Relaxed structures: SrSiO3

In SrSiO3, one Si atom in 8 was replaced by Ge or Sb. All runs used one cell of 40 atoms, in which the atoms and the lattice relaxed.

SrSiO3 (Pna21), relaxed in r2SCAN+rVV10:
{"group": "Pna2_1", "cell": {"a": 6.418, "b": 11.304, "c": 4.66}, "sites": [["O", "4a", 0.0814, 0.5015, 0.4011], ["O", "4a", 0.1655, 0.0533, 0.4854], ["O", "4a", 0.2062, 0.3326, 0.0315], ["Si", "4a", 0.1404, 0.4683, 0.0637], ["Sr", "4a", 0.0905, 0.1328, 0.9962]]}

Ge substituting for Si in SrSiO3 (Pna21), 1 in 8, relaxed in HSE06:
40
Lattice="-6.5017 0.0009 -4.7153 6.4955 -0.0088 -4.7069 0.0084 -11.3097 -0.0095" pbc="T T T"
O 0.534 -5.585 -7.476
O 1.087 -10.726 -7.161
O -2.134 -6.257 -7.119
Sr -0.59 -1.5 -7.077
Sr 2.657 -4.148 -7.041
O -1.354 -3.755 -6.88
O 1.879 -1.897 -6.873
Si 2.328 -0.367 -6.783
Si -0.907 -5.283 -6.735
O -3.735 -11.262 -5.256
O 2.757 -11.242 -5.247
O -0.514 -5.677 -5.167
Sr -5.911 -9.854 -4.753
O -4.223 -4.982 -4.796
O -1.087 -0.609 -4.795
O 5.404 -0.602 -4.803
Sr 0.591 -9.82 -4.733
Sr -2.614 -7.173 -4.718
Sr 3.808 -7.162 -4.691
O 2.155 -5.066 -4.735
O -5.063 -7.646 -4.597
O -1.874 -9.436 -4.55
O 4.611 -9.421 -4.541
O 1.321 -7.548 -4.513
Si -2.329 -10.964 -4.446
Si 4.167 -10.953 -4.443
Ge -5.566 -6.015 -4.448
Si 0.897 -6.012 -4.381
O -2.76 -0.074 -2.887
O 3.746 -0.075 -2.885
O 0.485 -5.616 -2.816
O 1.097 -10.727 -2.454
O -2.198 -6.247 -2.44
Sr 2.692 -4.142 -2.373
Sr -0.586 -1.505 -2.384
O -1.373 -3.754 -2.209
O 1.888 -1.9 -2.191
Si -0.955 -5.289 -2.073
Si 2.337 -0.371 -2.081
O -0.62 -5.684 -0.493

Ge substituting for Si in SrSiO3 (Pna21), 1 in 8, relaxed in PBEsol:
40
Lattice="-6.4745 0.0007 -4.6815 6.4673 -0.0069 -4.6716 0.0066 -11.2853 -0.0074" pbc="T T T"
O 0.56 -5.601 -7.388
O 1.063 -10.69 -7.105
O -2.144 -6.253 -7.071
Sr 2.643 -4.143 -6.999
Sr -0.587 -1.491 -7.035
O -1.351 -3.735 -6.856
O 1.862 -1.905 -6.843
Si -0.908 -5.271 -6.69
Si 2.311 -0.368 -6.729
O -3.751 -11.257 -5.177
O 2.713 -11.237 -5.168
O -0.539 -5.645 -5.099
O 5.819 -5.643 -5.126
O -4.182 -4.962 -4.762
O -1.067 -0.615 -4.761
O 5.396 -0.609 -4.766
Sr -5.892 -9.838 -4.724
Sr 0.584 -9.803 -4.703
Sr -2.605 -7.152 -4.693
Sr 3.789 -7.142 -4.668
O 2.163 -5.048 -4.705
O -5.038 -7.642 -4.6
O -1.864 -9.4 -4.534
O 4.595 -9.386 -4.526
O 1.321 -7.545 -4.496
Si -2.317 -10.936 -4.407
Si 4.152 -10.926 -4.403
Ge -5.537 -6.003 -4.425
Si 0.898 -6.002 -4.348
O 0.51 -5.616 -2.762
O -2.72 -0.055 -2.829
O 3.757 -0.053 -2.825
O 1.072 -10.697 -2.432
O -2.203 -6.244 -2.421
Sr 2.684 -4.139 -2.368
Sr -0.583 -1.497 -2.374
O -1.379 -3.729 -2.222
O 1.875 -1.911 -2.195
Si -0.957 -5.27 -2.059
Si 2.321 -0.374 -2.061

Ge substituting for Si in SrSiO3 (Pna21), 1 in 8, relaxed in r2SCAN:
40
Lattice="-6.4805 -0.0001 -4.6996 6.4735 -0.0076 -4.69 0.0066 -11.3516 -0.0093" pbc="T T T"
O 0.547 -5.635 -7.429
O 1.078 -10.766 -7.137
O -2.132 -6.279 -7.095
Sr -0.592 -1.506 -7.065
Sr 2.642 -4.163 -7.022
O -1.333 -3.774 -6.872
O 1.881 -1.902 -6.862
Si 2.321 -0.368 -6.756
Si -0.901 -5.306 -6.71
O -3.74 -11.323 -5.218
O 2.731 -11.303 -5.209
O -0.526 -5.678 -5.131
O -4.201 -5.001 -4.777
O -1.082 -0.609 -4.782
O 5.387 -0.602 -4.787
Sr -5.893 -9.891 -4.747
Sr 0.588 -9.856 -4.726
Sr -2.604 -7.2 -4.706
Sr 3.795 -7.188 -4.682
O 2.15 -5.089 -4.72
O -5.06 -7.672 -4.603
O -1.884 -9.473 -4.547
O 4.581 -9.457 -4.54
O 1.301 -7.573 -4.503
Si -2.326 -11.005 -4.427
Si 4.148 -10.993 -4.424
Ge -5.547 -6.037 -4.433
Si 0.89 -6.034 -4.359
O -2.738 -0.057 -2.859
O 3.746 -0.054 -2.855
O 0.496 -5.648 -2.786
O 1.087 -10.77 -2.447
O -2.192 -6.27 -2.427
Sr 2.683 -4.159 -2.374
Sr -0.586 -1.511 -2.386
O -1.362 -3.768 -2.217
O 1.895 -1.906 -2.197
Si -0.951 -5.305 -2.06
Si 2.331 -0.373 -2.07
O -0.631 -5.673 -0.469

Ge substituting for Si in SrSiO3 (Pna21), 1 in 8, relaxed in r2SCAN+rVV10:
40
Lattice="-6.4542 -0.0002 -4.67 6.4466 -0.0077 -4.6595 0.0065 -11.3283 -0.0094" pbc="T T T"
O 0.557 -5.652 -7.358
O 1.071 -10.735 -7.098
O -2.126 -6.274 -7.043
Sr 2.629 -4.152 -6.977
Sr -0.588 -1.506 -7.034
O -1.317 -3.769 -6.842
O 1.874 -1.898 -6.838
Si -0.895 -5.301 -6.66
Si 2.31 -0.366 -6.715
O -3.739 -11.316 -5.171
O 2.705 -11.295 -5.16
O -0.535 -5.653 -5.073
O 5.805 -5.643 -5.099
O -1.076 -0.615 -4.758
O 5.366 -0.608 -4.762
Sr -5.872 -9.867 -4.73
Sr 0.583 -9.832 -4.708
Sr -2.595 -7.188 -4.676
Sr 3.778 -7.176 -4.653
O 2.144 -5.074 -4.684
O -4.18 -4.983 -4.739
O -5.044 -7.655 -4.596
O -1.88 -9.453 -4.538
O 4.559 -9.437 -4.531
O 1.292 -7.559 -4.477
Si -2.317 -10.984 -4.402
Si 4.131 -10.972 -4.398
Ge -5.524 -6.022 -4.402
Si 0.887 -6.02 -4.321
O -2.713 -0.042 -2.826
O 3.744 -0.038 -2.822
O 0.506 -5.647 -2.741
O 1.079 -10.743 -2.437
O -2.185 -6.265 -2.402
Sr 2.678 -4.148 -2.36
Sr -0.582 -1.512 -2.383
O -1.359 -3.759 -2.217
O 1.891 -1.904 -2.203
Si 2.321 -0.372 -2.06
Si -0.948 -5.292 -2.039

Sb substituting for Si in SrSiO3 (Pna21), 1 in 8, spin-polarized, relaxed in HSE06:
40
Lattice="-6.585 0.1022 -4.7172 6.5427 0.0154 -4.6592 0.0759 -11.3504 0.1416" pbc="T T T"
O 0.515 -5.515 -7.375
Sr -0.617 -1.429 -7.071
O 1.143 -10.733 -6.964
O -2.128 -6.182 -7.017
Sr 2.606 -4.109 -6.962
O 1.86 -1.852 -6.848
Si 2.329 -0.328 -6.751
O -1.356 -3.677 -6.703
Si -0.912 -5.208 -6.605
O -3.696 -11.193 -5.108
O 2.838 -11.239 -5.069
O -0.485 -5.641 -5.051
O 5.806 -5.101 -5.05
O -4.227 -5.068 -4.766
O 5.43 -0.559 -4.803
O -1.116 -0.545 -4.807
Sr -5.915 -9.89 -4.576
Sr 0.666 -9.809 -4.552
Sr -2.499 -7.162 -4.557
Sr 3.831 -7.117 -4.592
O 2.176 -5.032 -4.597
Sb -5.744 -6.18 -4.538
O -1.782 -9.422 -4.356
O 4.696 -9.411 -4.371
Si 4.26 -10.95 -4.281
Si -2.285 -10.937 -4.29
O 1.334 -7.498 -4.3
O -4.794 -7.824 -4.16
Si 0.907 -5.956 -4.225
O 3.787 -0.07 -2.88
O -2.807 -0.049 -2.902
O 0.456 -5.507 -2.675
O -1.519 -3.637 -2.433
Sr -0.582 -1.46 -2.448
O 1.203 -10.764 -2.298
O -2.178 -6.196 -2.293
Sr 2.78 -4.134 -2.258
O 1.922 -1.898 -2.173
Si 2.379 -0.369 -2.078
Si -1.026 -5.095 -2.023

Sb substituting for Si in SrSiO3 (Pna21), 1 in 8, spin-polarized, relaxed in PBEsol:
40
Lattice="-6.5636 0.0977 -4.6837 6.5167 0.0149 -4.6195 0.0725 -11.3248 0.1346" pbc="T T T"
O 0.534 -5.53 -7.295
O -2.142 -6.177 -6.967
Sr -0.617 -1.421 -7.03
O 1.12 -10.699 -6.917
Sr 2.586 -4.108 -6.917
O 1.838 -1.863 -6.813
O -1.356 -3.655 -6.673
Si 2.312 -0.333 -6.695
Si -0.915 -5.195 -6.56
O -3.716 -11.194 -5.04
O 2.794 -11.232 -4.997
O -0.509 -5.611 -4.983
O 5.719 -5.094 -4.975
O -1.096 -0.554 -4.773
O 5.421 -0.572 -4.764
O -4.181 -5.036 -4.729
Sr -5.904 -9.877 -4.561
Sr 3.816 -7.095 -4.564
O 2.181 -5.016 -4.565
Sr 0.658 -9.792 -4.53
Sr -2.495 -7.144 -4.545
Sb -5.715 -6.166 -4.534
O 4.683 -9.376 -4.363
Si -2.276 -10.913 -4.261
Si 4.245 -10.922 -4.25
O -1.774 -9.39 -4.349
O 1.335 -7.497 -4.273
O -4.773 -7.831 -4.173
Si 0.907 -5.948 -4.188
O -2.767 -0.038 -2.843
O 3.801 -0.05 -2.82
O 0.473 -5.504 -2.616
O -1.527 -3.619 -2.429
Sr -0.578 -1.457 -2.437
O 1.178 -10.733 -2.285
O -2.194 -6.197 -2.293
Sr 2.778 -4.126 -2.255
O 1.907 -1.909 -2.179
Si 2.364 -0.373 -2.059
Si -1.043 -5.087 -2.007

Sb substituting for Si in SrSiO3 (Pna21), 1 in 8, spin-polarized, relaxed in r2SCAN:
40
Lattice="-6.5684 0.1111 -4.7002 6.5263 0.0277 -4.6423 0.0725 -11.383 0.1664" pbc="T T T"
O 0.518 -5.532 -7.323
Sr -0.622 -1.418 -7.069
O -2.13 -6.181 -6.983
O 1.135 -10.749 -6.918
Sr 2.593 -4.11 -6.933
O 1.859 -1.843 -6.848
O -1.347 -3.67 -6.676
Si 2.322 -0.317 -6.729
Si -0.912 -5.205 -6.569
O 2.811 -11.285 -5.009
O -3.705 -11.223 -5.046
O -0.497 -5.62 -5.006
O 5.787 -5.102 -5.001
O -1.114 -0.537 -4.798
O 5.414 -0.549 -4.789
O -4.206 -5.091 -4.736
Sr 3.818 -7.125 -4.579
O 2.174 -5.039 -4.578
Sr -5.909 -9.905 -4.54
Sr 0.665 -9.826 -4.521
Sr -2.482 -7.174 -4.539
Sb -5.727 -6.212 -4.509
O -1.786 -9.441 -4.319
O 4.663 -9.429 -4.347
O 1.31 -7.503 -4.274
Si -2.284 -10.958 -4.245
Si 4.239 -10.972 -4.24
Si 0.901 -5.956 -4.197
O -4.771 -7.849 -4.085
O -2.786 -0.032 -2.874
O 3.788 -0.041 -2.852
O 0.468 -5.505 -2.64
Sr -0.58 -1.457 -2.452
O -1.512 -3.64 -2.402
O 1.193 -10.786 -2.265
O -2.167 -6.206 -2.276
Sr 2.768 -4.142 -2.241
O 1.928 -1.893 -2.178
Si 2.374 -0.36 -2.067
Si -1.02 -5.101 -1.994

Sb substituting for Si in SrSiO3 (Pna21), 1 in 8, spin-polarized, relaxed in r2SCAN+rVV10:
40
Lattice="-6.545 0.1269 -4.6669 6.5037 0.0448 -4.61 0.071 -11.3543 0.2056" pbc="T T T"
O 0.524 -5.507 -7.233
Sr -0.62 -1.396 -7.046
O -2.126 -6.144 -6.911
Sr 2.583 -4.077 -6.863
O 1.129 -10.691 -6.838
O 1.851 -1.818 -6.833
Si 2.313 -0.294 -6.692
O -1.339 -3.632 -6.604
Si -0.909 -5.167 -6.493
O -3.707 -11.184 -4.957
O 2.785 -11.259 -4.922
O -0.506 -5.574 -4.927
O 5.761 -5.065 -4.918
O -1.109 -0.524 -4.779
O 5.395 -0.538 -4.766
O -4.187 -5.063 -4.676
Sr -5.898 -9.857 -4.477
Sr 0.661 -9.782 -4.46
Sr -2.471 -7.143 -4.493
Sr 3.801 -7.094 -4.533
Sb -5.707 -6.188 -4.456
O 2.17 -5.004 -4.522
O -1.779 -9.399 -4.259
O 4.638 -9.388 -4.297
Si -2.276 -10.915 -4.178
Si 4.221 -10.932 -4.176
O 1.303 -7.468 -4.222
Si 0.899 -5.921 -4.137
O -4.749 -7.817 -4.016
O -2.763 -0.011 -2.841
O 3.787 -0.014 -2.821
O 0.48 -5.479 -2.575
Sr -0.573 -1.45 -2.456
O -1.508 -3.62 -2.36
O 1.185 -10.742 -2.216
O -2.156 -6.186 -2.235
Sr 2.763 -4.119 -2.199
O 1.923 -1.879 -2.185
Si 2.365 -0.347 -2.058
Si -1.017 -5.078 -1.945
